Crystal record: Be3ZnCd2S4Se2 (P1)

This crystal was modelled from Mg2CdS2Se (Cmc21) by replacing Mg by Be, then replacing 25% of the Be by Zn in an ordered pattern.

r2SCAN: meta-GGA DFT, gave the structure
HSE06: hybrid DFT, relaxed for itself
PBEsol: plane-wave DFT, relaxed for itself

Computing times, on virtual CPUs of a shared AMD EPYC server
Method | k-points | One run
r2SCAN | 5×5×5 | 2.4 min on 1 CPU
PBEsol | 5×5×5 | 1.9 min on 1 CPU
r2SCAN (second run) | 5×5×5 | 98 s on 4 CPUs
HSE06 | 3×3×3 | 1.9 min on 1 CPU
One run is the wall time to compute the 12-atom cell from scratch, at fixed geometry with those k-points, plus any analysis of its bands, orbitals and charges, which differs between methods. Semilocal runs correct the energies, forces and stresses of HSE06 for a coarse k-mesh, and a single run's time leaves them out.

The formation energy's elemental references include the S8 molecule. The HSE06 k-mesh is coarse, which can put its gap about 0.05 eV off.

Band gap (eV): r2SCAN gives 2.90, HSE06 gives 3.41, PBEsol gives 2.35
Formation energy (eV/atom): r2SCAN gives −0.973, HSE06 gives −0.941, PBEsol gives −0.820
Volume per atom (Å³): r2SCAN gives 19.22, HSE06 gives 19.22, PBEsol gives 18.78
Mean static permittivity: r2SCAN gives 9.2, PBEsol gives 9.6
Bulk modulus (GPa): HSE06 gives 75, PBEsol gives 76

In r2SCAN the gap is direct; the valence edge is mainly S p and Se p.

At 0 K, r2SCAN finds no imaginary vibration at the zone centre. Its r2SCAN energy of mixing from Be2CdS2Se and Zn2CdS2Se in the Cmc21 structure is +6 meV/atom.

The crystal is triclinic (P1). Its primitive cell in fractional coordinates:
a, b, c = 6.64, 6.627, 6.11 Å; α, β, γ = 89.84°, 89.93°, 59.08°
Zn 0.3331 0.0262 0.9964
Be 0.6734 0.9734 0.4995
Be 0.9728 0.667 0.0022
Be 0.0197 0.3411 0.4997
S 0.3394 0.0476 0.616
S 0.6823 0.9522 0.1519
S 0.9505 0.662 0.6491
S 0.0235 0.3598 0.1522
Se 0.2841 0.6961 0.0925
Se 0.7194 0.2821 0.592
Cd 0.3119 0.682 0.5266
Cd 0.69 0.3106 0.0214